Relaxed structures: Pb2SSe

The crystal structure of Pb2SSe at 1.5 GPa was changed from P4/nmm to Pmc21 or Pmn21. The composition was held, and the atoms and the lattice relaxed at 1.5 GPa within each structure's symmetry.

Pb2SSe (P4/nmm), at 1.5 GPa, relaxed in rVV10:
{"group": "P4/nmm", "origin": 2, "cell": {"a": 4.3, "c": 12.184}, "sites": [["Pb", "2c", 0.25, 0.25, 0.1305], ["Pb", "2c", 0.25, 0.25, 0.6206], ["S", "2c", 0.25, 0.25, 0.3769], ["Se", "2c", 0.25, 0.25, 0.8742]]}

Pb2SSe (Pmm2), at 1.5 GPa, relaxed in rVV10:
{"group": "Pmm2", "cell": {"a": 4.295, "b": 4.297, "c": 6.103}, "sites": [["Pb", "1a", 0, 0, 0.2503], ["Pb", "1d", 0.5, 0.5, 0.7501], ["S", "1a", 0, 0, 0.7498], ["Se", "1d", 0.5, 0.5, 0.2498]]}
